Relaxed structures: LaFe2AsN

Biaxial strain was applied to LaFe2AsN in the (100) plane. Positive strain is tensile. Indices refer to the conventional cell of the ordered crystal (Cmcm). The atoms and the rest of the lattice relaxed, so that the only stress is the imposed one.

LaFe2AsN (Cmcm), -1% biaxial strain in the (100) plane, relaxed in PBEsol (VASP):
{"group": "Cmcm", "cell": {"a": 3.862, "b": 10.59, "c": 6.758}, "sites": [["As", "4c", 0, 0.274, 0.25], ["Fe", "8f", 0, 0.1613, 0.5554], ["La", "4c", 0, 0.4475, 0.75], ["N", "4a", 0, 0, 0]]}

LaFe2AsN (Cmcm), +1% biaxial strain in the (100) plane, relaxed in PBEsol (VASP):
{"group": "Cmcm", "cell": {"a": 3.795, "b": 10.804, "c": 6.895}, "sites": [["As", "4c", 0, 0.273, 0.25], ["Fe", "8f", 0, 0.1597, 0.5546], ["La", "4c", 0, 0.4494, 0.75], ["N", "4a", 0, 0, 0]]}

LaFe2AsN (Cmcm), +2% biaxial strain in the (100) plane, relaxed in PBEsol (VASP):
{"group": "Cmcm", "cell": {"a": 3.761, "b": 10.911, "c": 6.963}, "sites": [["As", "4c", 0, 0.2727, 0.25], ["Fe", "8f", 0, 0.1589, 0.5541], ["La", "4c", 0, 0.4503, 0.75], ["N", "4a", 0, 0, 0]]}

LaFe2AsN (Cmcm), +2% biaxial strain in the (100) plane, other dimensions held, relaxed in PBEsol (VASP):
{"group": "Cmcm", "cell": {"a": 3.828, "b": 10.911, "c": 6.963}, "sites": [["As", "4c", 0, 0.2728, 0.25], ["Fe", "8f", 0, 0.1585, 0.5543], ["La", "4c", 0, 0.4495, 0.75], ["N", "4a", 0, 0, 0]]}
